NbW5Mo6 (Immm)

The starting structure is a calculated one from the Alexandria database (agm006131226).

How was it computed?
The geometry is from r2SCAN (our DFT code, 500 eV cutoff) under symmetry constraints. Single-point runs followed with the hybrid HSE06 (our DFT code). Values from PBEsol (our DFT code) and the machine-learned potential PET-OMat-S follow a separate relaxation.

Computing times, on virtual CPUs of a shared Intel Xeon server
Method | k-points | One run
r2SCAN (our DFT code) | 8×8×8 | 3.7 min on 4 CPUs
r2SCAN (GPAW) | 8×8×8 | not given
PBEsol (our DFT code) | 8×8×8 | 3.2 min on 4 CPUs
r2SCAN+rVV10 (our DFT code) | 8×8×8 | 4.2 min on 2 CPUs
HSE06 (our DFT code) | 8×8×8 | 3.7 min on 16 CPUs
PET-OMat-S | n/a | under 1 s on 1 CPU
One run is the wall time to compute the 12-atom cell from scratch, at fixed geometry with those k-points, plus any analysis of its bands, orbitals and charges, which differs between methods.

HSE06 tends to make a metal's bands too wide and its moments too large, so a GGA is often nearer to measurement. The density of states is a broadened average over interpolated bands, and can be 20% or more from the value at the Fermi level itself.

Where are the atoms?
{"space_group": "Immm (No. 71)", "abc_angstrom": [4.479, 6.339, 13.449], "angles": [90, 90, 90], "sites": [["Nb", "2a", 0, 0, 0], ["Mo", "4h", 0, 0.2481, 0.5], ["Mo", "8l", 0, 0.2509, 0.1677], ["W", "2d", 0, 0.5, 0], ["W", "4i", 0, 0, 0.3337], ["W", "4j", 0.5, 0, 0.168]]}

What is known of its stability?
At 0 K, PET-OMat-S finds no imaginary vibration in a supercell of 48 atoms.

What does the calculation predict?
Property | r2SCAN | HSE06 | PBEsol | PET-OMat-S
Formation energy (eV/atom) | −0.047 | n/a | −0.048 | −0.046
Volume per atom (Å³) | 15.91 | n/a | 15.63 | 16.13
Bulk modulus (GPa) | n/a | n/a | n/a | 264
Density of states within 0.4 eV of E_F (states/eV per atom) | 0.45 | 0.36 | 0.50 | n/a

It has no band gap in r2SCAN, and the states at the Fermi level are mainly Mo d and W d. It has none in HSE06 either.